Crystal record: LiFeF4 (I-4)

LiFeF4 was derived from LiFeCl4 (I-4) by replacing Cl by F.

We optimised the atoms and lattice with plane-wave r2SCAN in our DFT code, keeping the symmetry. We then ran PBEsol+SOC (VASP) on the result. For comparison we relaxed it with the hybrid HSE06 (our DFT code) and PBEsol (our DFT code).

Computing times, on virtual CPUs of a shared AMD EPYC server
Method | k-points | One run
r2SCAN (our DFT code) | 8×8×8 | 2.3 min on 1 CPU
PBEsol (our DFT code) | 8×8×8 | 77 s on 1 CPU
PBEsol+SOC (VASP) | 8×8×8 | not given
LAK (VASP) | 8×8×8 | not given
HSE06 (our DFT code) | 4×4×4 | 59 s on 2 CPUs
HISS (our DFT code) | 3×3×3 | 62 s on 1 CPU
PBEsol+DMFT (w2dynamics) | 8×8×8 | not given
One run is the wall time to compute the 6-atom cell from scratch, at fixed geometry with those k-points, plus any analysis of its bands, orbitals and charges, which differs between methods. Semilocal runs correct the energies, forces and stresses of HSE06 (our DFT code) and HISS (our DFT code) for a coarse k-mesh, and a single run's time leaves them out. DMFT's k-points and times are for primitive cells, which can have fewer atoms, and one run covers its bands and all the iterations of its loop.

An atom moved by 1.1 Å as the cell relaxed, so its bonds may not be those that it was built with. The cell's proportions changed by 26% as it relaxed. Bulk LiFeF4 was computed with parallel spins. At its relaxed geometry under PBEsol, the lower of two antiparallel starts ends within 15 meV per magnetic atom, so the true order is left open.

The crystal is tetragonal, I-4 (No. 82), with a = 5.930 Å, c = 8.435 Å. Its sites are Li 2a (0, 0, 0); F 8g (0.747, 0.036, 0.126); Fe 2d (1/2, 0, 1/4). Li has 4 F at 1.85 Å; Fe has 4 F at 1.81 Å.

At 0 K, r2SCAN finds no imaginary vibration at the zone centre, though PBEsol finds almost no stiffness against one strain.

Property | r2SCAN | HSE06 | PBEsol | PBEsol+SOC
Band gap (eV) | 3.61 | 6.03 | 2.35 | 2.29
Formation energy (eV/atom) | −2.664 | −2.744 | −2.335 | n/a
Spin moment per atom (μB) | 0.83 | 0.83 | 0.83 | 0.83
Volume per atom (Å³) | 24.72 | 24.95 | 25.03 | n/a
Highest TO phonon at Γ (cm⁻¹) | 634 | 640 | 618 | n/a

In r2SCAN the valence edge is mainly F p and Fe d; the conduction edge is mainly Fe d. Dynamical mean-field theory (PBEsol+DMFT in w2dynamics; U = 7.2 eV and J = 0.82 eV on Fe d; a static U of 12 eV on F p) describes the paramagnet at 600 K. Such results depend on U and J. The paramagnet is an insulator, but the Monte Carlo doesn't settle the size of its gap. It has unscreened d moments of up to 4.8 μB.